Relaxed structures: TiTaS2Te2

Sheets with different numbers of (100) layers were taken from layered TiTaS2Te2, stacked as in the bulk. Indices refer to the conventional cell of the ordered crystal (C2/m). Each sheet stands free in vacuum, and its atoms and in-plane lattice relaxed.

A sheet of TiTaS2Te2 (C2/m), 1 layer, relaxed in PBE+D3(BJ) (VASP):
6
Lattice="6.0602 0 0 0 3.4566 0 0 0 16.793" pbc="T T F"
Te 2.037 0 6.486
S 5.021 1.728 6.986
Ta 0 0 8.396
Ti 3.03 1.728 8.396
S 1.039 1.728 9.807
Te 4.023 0 10.307

A sheet of TiTaS2Te2 (C2/m), 2 layers, relaxed in PBE+D3(BJ) (VASP):
12
Lattice="6.0371 0 0 0 3.4599 0 0 0 23.2266" pbc="T T F"
Te 2.056 0 6.473
S 5.035 1.73 6.971
Ta 0.022 0 8.393
Ti 3.047 1.73 8.386
S 1.062 1.73 9.802
Te 4.018 0 10.282
Te 5.622 1.73 12.944
S 2.541 0 13.425
Ti 0.556 0 14.841
Ta 3.581 1.73 14.834
S 4.605 0 16.255
Te 1.546 1.73 16.753
